Relaxed structures: Pt8Ge3Si5

One point defect at a time was put into Pt8Ge3Si5: Ge-on-Si antisite (next to 1 Ge, 6 Pt and 1 Si); Pt-on-Ge antisite (site 2 of 3); Ge-on-Pt antisite (site 5 of 6). The perfect cell has 32 atoms. Its lattice was held, and the atoms relaxed.

A neutral Ge-on-Si antisite (next to 1 Ge, 6 Pt and 1 Si) in Pt8Ge3Si5 (Cm), 32-atom cell, relaxed in r2SCAN:
32
Lattice="0 7.301 0 -5.6766 0 6.018 5.6832 0 6.0244" pbc="T T T"
Pt 1.481 5.409 1.847
Pt 1.457 1.878 1.871
Ge -0.352 0.001 2.5
Ge -0.411 3.661 2.49
Si -2.438 1.822 3.536
Si 3.22 1.852 3.517
Si -2.469 5.497 3.51
Si 3.234 5.473 3.518
Pt 1.417 3.693 4.186
Pt 1.456 7.216 4.218
Pt 4.201 0.033 4.846
Pt -1.504 3.697 4.836
Pt 4.247 3.669 4.821
Pt -1.462 7.287 4.806
Ge 0.391 1.813 5.513
Si 0.389 5.467 5.521
Si -3.232 3.646 6.524
Ge -3.233 7.3 6.546
Si 2.473 7.293 6.534
Ge 2.465 3.649 6.555
Pt 4.293 1.802 7.132
Pt -1.393 5.451 7.125
Pt 4.277 5.525 7.127
Pt -1.452 1.877 7.164
Pt 1.516 1.752 7.93
Pt 1.473 5.527 7.89
Ge -0.408 0.014 8.494
Ge -0.346 3.647 8.506
Pt 1.403 3.621 10.279
Pt 1.355 7.273 10.25
Si 0.389 1.813 11.548
Si 0.391 5.457 11.552

A neutral Ge-on-Si antisite (next to 1 Ge, 6 Pt and 1 Si) in Pt8Ge3Si5 (Cm), 32-atom cell, relaxed in PBEsol:
32
Lattice="0 7.2932 0 -5.638 0 5.9814 5.6452 0 5.9883" pbc="T T T"
Pt 1.446 5.41 1.842
Pt 1.426 1.884 1.868
Ge -0.421 3.654 2.468
Ge -0.357 7.29 2.48
Si -2.419 1.809 3.529
Si 3.199 1.842 3.509
Si -2.451 5.485 3.5
Si 3.221 5.458 3.503
Pt 1.431 3.701 4.147
Pt 1.475 7.224 4.172
Pt 4.204 0.014 4.831
Pt 4.243 3.648 4.811
Pt -1.466 3.68 4.822
Pt -1.427 7.262 4.799
Ge 0.396 1.815 5.466
Si 0.389 5.471 5.478
Ge -3.222 0.003 6.516
Si -3.216 3.645 6.49
Ge 2.438 3.648 6.525
Si 2.451 7.29 6.5
Pt 4.243 1.79 7.084
Pt -1.459 1.867 7.109
Pt -1.407 5.436 7.079
Pt 4.226 5.51 7.081
Pt 1.441 5.531 7.848
Pt 1.485 1.76 7.889
Ge -0.416 0.014 8.434
Ge -0.349 3.638 8.446
Pt 1.421 3.638 10.196
Pt 1.374 7.283 10.171
Si 0.391 1.823 11.467
Si 0.389 5.461 11.468

A neutral Pt-on-Ge antisite (site 2 of 3) in Pt8Ge3Si5 (Cm), 32-atom cell, relaxed in r2SCAN:
32
Lattice="0 7.301 0 -5.6766 0 6.018 5.6832 0 6.0244" pbc="T T T"
Pt 1.404 2.001 2.048
Pt 1.404 5.3 2.048
Ge -0.291 0 2.458
Ge -0.496 3.65 2.5
Si -2.503 1.766 3.545
Si 3.265 1.843 3.485
Si -2.503 5.535 3.545
Si 3.265 5.458 3.485
Pt 1.423 0 4.298
Pt 1.324 3.65 4.322
Pt -1.38 0 4.722
Pt 4.191 0 4.789
Pt -1.547 3.65 4.808
Pt 4.225 3.65 4.758
Si 0.39 1.815 5.547
Si 0.39 5.486 5.547
Si -5.072 1.654 5.648
Si -5.072 5.647 5.648
Pt -3.408 0 6.467
Si 2.496 0 6.521
Ge 2.506 3.65 6.535
Si -3.231 3.65 6.593
Pt 4.324 1.773 7.065
Pt -1.403 1.921 7.111
Pt -1.403 5.38 7.111
Pt 4.324 5.528 7.065
Pt 1.512 1.803 7.848
Pt 1.512 5.498 7.848
Ge -0.537 0 8.387
Ge -0.3 3.65 8.523
Pt 1.278 0 9.995
Pt 1.372 3.65 10.375

A neutral Pt-on-Ge antisite (site 2 of 3) in Pt8Ge3Si5 (Cm), 32-atom cell, relaxed in PBEsol:
32
Lattice="0 7.2932 0 -5.638 0 5.9814 5.6452 0 5.9883" pbc="T T T"
Pt 1.379 1.993 2.034
Pt 1.379 5.3 2.034
Ge -0.294 0 2.434
Ge -0.501 3.647 2.48
Si -2.481 1.762 3.535
Si 3.242 1.844 3.482
Si 3.242 5.45 3.482
Si -2.481 5.531 3.535
Pt 1.442 0 4.248
Pt 1.347 3.647 4.277
Pt -1.343 0 4.728
Pt 4.196 0 4.775
Pt -1.507 3.647 4.795
Pt 4.228 3.647 4.757
Si 0.388 1.813 5.498
Si 0.388 5.48 5.498
Si -5.047 1.655 5.598
Si -5.047 5.638 5.598
Pt -3.386 0 6.438
Si 2.472 0 6.488
Ge 2.481 3.647 6.508
Si -3.22 3.647 6.551
Pt 4.269 1.773 7.024
Pt 4.269 5.52 7.024
Pt -1.414 1.916 7.063
Pt -1.414 5.377 7.063
Pt 1.476 1.802 7.805
Pt 1.476 5.491 7.805
Ge -0.532 0 8.328
Ge -0.311 3.647 8.462
Pt 1.305 0 9.922
Pt 1.387 3.647 10.283

A neutral Ge-on-Pt antisite (site 5 of 6) in Pt8Ge3Si5 (Cm), 32-atom cell, relaxed in r2SCAN:
32
Lattice="0 7.301 0 -5.6766 0 6.018 5.6832 0 6.0244" pbc="T T T"
Pt 1.459 1.966 1.757
Pt 1.459 5.335 1.757
Ge -0.184 0 2.526
Ge -0.39 3.65 2.459
Si 3.213 1.915 3.447
Si 3.213 5.386 3.447
Si -2.398 1.806 3.507
Si -2.398 5.495 3.507
Pt 1.426 3.65 4.201
Ge 1.341 0 4.56
Pt -1.52 0 4.774
Pt 3.942 0 4.769
Pt -1.426 3.65 4.811
Pt 4.282 3.65 4.803
Si 0.421 1.927 5.617
Si 0.421 5.374 5.617
Si -3.204 3.65 6.415
Ge -3.289 0 6.526
Ge 2.501 3.65 6.554
Si 2.568 0 6.803
Pt -1.426 1.849 7.098
Pt 4.289 1.778 7.11
Pt -1.426 5.452 7.098
Pt 4.289 5.523 7.11
Pt 1.493 1.811 7.965
Pt 1.493 5.49 7.965
Ge -0.458 0 8.491
Ge -0.363 3.65 8.495
Pt 1.47 3.65 10.226
Pt 1.25 0 10.258
Si 0.39 1.859 11.508
Si 0.39 5.442 11.508

A neutral Ge-on-Pt antisite (site 5 of 6) in Pt8Ge3Si5 (Cm), 32-atom cell, relaxed in PBEsol:
32
Lattice="0 7.2932 0 -5.638 0 5.9814 5.6452 0 5.9883" pbc="T T T"
Pt 1.431 1.956 1.768
Pt 1.431 5.337 1.768
Ge -0.411 3.647 2.445
Ge -0.246 0 2.482
Si 3.205 1.914 3.45
Si 3.205 5.379 3.45
Si -2.395 1.801 3.502
Si -2.395 5.492 3.502
Pt 1.425 3.647 4.166
Ge 1.404 0 4.431
Pt -1.461 0 4.769
Pt 4.003 0 4.776
Pt -1.399 3.647 4.804
Pt 4.276 3.647 4.803
Si 0.41 1.89 5.553
Si 0.41 5.403 5.553
Si -3.189 3.647 6.398
Ge -3.264 0 6.504
Ge 2.458 3.647 6.521
Si 2.519 0 6.737
Pt -1.434 1.845 7.056
Pt 4.239 1.783 7.063
Pt -1.434 5.448 7.056
Pt 4.239 5.511 7.063
Pt 1.454 1.801 7.917
Pt 1.454 5.492 7.917
Ge -0.452 0 8.438
Ge -0.362 3.647 8.438
Pt 1.296 0 10.182
Pt 1.484 3.647 10.155
Si 0.389 1.852 11.431
Si 0.389 5.441 11.431
